Relaxed structures: WC

In WC, every W atom was replaced by Ti, Sn or Ta. Each began in the structure of WC, and the atoms and the lattice relaxed within its symmetry.

SnC (F-43m), held on the lattice of WC, relaxed in PBE (VASP):
{"group": "F-43m", "cell": {"a": 4.703}, "sites": [["C", "4a", 0, 0, 0], ["Sn", "4c", 0.25, 0.25, 0.25]]}
